Relaxed structures: HfZr3O8

One point defect at a time was put into HfZr3O8: Zr vacancy (4-fold site); Zr interstitial; Cu interstitial. The perfect cell has 24 atoms. Its lattice was held, and the atoms relaxed.

A neutral Zr vacancy (4-fold site) in HfZr3O8 (P-42m), 24-atom cell, spin-polarized, relaxed in PBEsol (VASP):
{"group": "F222", "cell": {"a": 10.121, "b": 10.121, "c": 10.329}, "sites": [["Hf", "8e", 0.248, 0, 0.5], ["O", "16k", 0.1075, 0.1087, 0.6077], ["O", "16k", 0.1082, 0.11, 0.1166], ["O", "16k", 0.1337, 0.1279, 0.8764], ["O", "16k", 0.1399, 0.1356, 0.3683], ["Zr", "4c", 0.25, 0.25, 0.25], ["Zr", "8f", 0, 0.249, 0.5], ["Zr", "8g", 0, 0, 0.2588]]}

A neutral Zr interstitial in HfZr3O8 (P-42m), 24-atom cell, relaxed in PBEsol (VASP):
{"group": "I-4m2", "cell": {"a": 7.157, "c": 10.329}, "sites": [["Hf", "4e", 0, 0, 0.2622], ["O", "8i", 0, 0.2418, 0.1354], ["O", "8i", 0, 0.2436, 0.6339], ["O", "8i", 0, 0.2563, 0.3804], ["O", "8i", 0, 0.2601, 0.8837], ["Zr", "2a", 0, 0, 0], ["Zr", "2c", 0, 0.5, 0.25], ["Zr", "2d", 0, 0.5, 0.75], ["Zr", "8g", 0.2369, 0.2369, 0.5]]}

A neutral Cu interstitial in HfZr3O8 (P-42m), 24-atom cell, relaxed in PBEsol (VASP):
{"group": "I-4m2", "cell": {"a": 7.157, "c": 10.329}, "sites": [["Cu", "2b", 0, 0, 0.5], ["Hf", "4e", 0, 0, 0.2429], ["O", "8i", 0, 0.2369, 0.142], ["O", "8i", 0, 0.2406, 0.6494], ["O", "8i", 0, 0.2635, 0.8936], ["O", "8i", 0, 0.2774, 0.394], ["Zr", "2c", 0, 0.5, 0.25], ["Zr", "2d", 0, 0.5, 0.75], ["Zr", "8g", 0.244, 0.244, 0]]}
